Computed properties of V2MnS4Se2 (P3m1)

V2MnS4Se2 was built from V2CrS4Se2 (P3m1) by replacing Cr by Mn.

Structure relaxed by rev-vdW-DF2 in the program VASP. Also run on that structure: rMS-RPBEl (VASP). Relaxed separately: r2SCAN+rVV10 (VASP).

Computing times, on virtual CPUs of a shared AMD EPYC server
Method | k-points | One run
rev-vdW-DF2 (VASP) | 12×12×2 | not given
rMS-RPBEl (VASP) | 12×12×2 | not given
r2SCAN+rVV10 (VASP) | 12×12×2 | not given
PBEsol+DMFT (w2dynamics) | 12×12×2 | 16 min on 8 CPUs
One run is the wall time to compute the 9-atom cell from scratch, at fixed geometry with those k-points, plus any analysis of its bands, orbitals and charges, which differs between methods. DMFT's k-points and times are for primitive cells, which can have fewer atoms, and one run covers its bands and all the iterations of its loop.

The formation energy's elemental references include antiferromagnetic fcc Mn and the S8 molecule. rMS-RPBEl is a regularised meta-GGA “made simple”, meant for molecules on metals. The density of states is a broadened average over interpolated bands, and can be 20% or more from the value at the Fermi level itself. The spins were started parallel, and another order may lie lower.

Trigonal, P3m1 (No. 156), with a = 3.178 Å, c = 18.541 Å
S 1a (0, 0, 0.5937), 1a (0, 0, 0.7528), 1b (1/3, 2/3, 0.2739), 1b (1/3, 2/3, 0.4334)
V 1a (0, 0, 0.3540), 1b (1/3, 2/3, 0.6730)
Mn 1a (0, 0, 0.9988)
Se 1b (1/3, 2/3, 0.0819), 1b (1/3, 2/3, 0.9155)

Formation energy (eV/atom): rev-vdW-DF2 gives −0.810
Spin moment per atom (μB): rev-vdW-DF2 gives 0.25, rMS-RPBEl gives 0.45, r2SCAN+rVV10 gives 0.54
Volume per atom (Å³): rev-vdW-DF2 gives 18.01
Density of states at E_F (states/eV per atom): rev-vdW-DF2 gives 0.64, rMS-RPBEl gives 0.38, r2SCAN+rVV10 gives 0.35

It has no band gap in rev-vdW-DF2, and the states at the Fermi level are mainly V d and Mn d. The hybrid HSE06 in the program VASP has no result, as it failed a test of convergence. Dynamical mean-field theory (PBEsol+DMFT in w2dynamics; U = 6 eV and J = 0.76 eV on Mn d; U = 4.9 eV and J = 0.64 eV on V d; a static U of 3 eV on S p and 3 eV on Se p) describes the paramagnet at 600 K. Such results depend on U and J, and some true Mott insulators stay metals. The paramagnet is a bad metal, in which d electrons of Mn scatter too strongly to form quasiparticles, so it has no mass enhancement. It has unscreened d moments of up to 1.7 μB.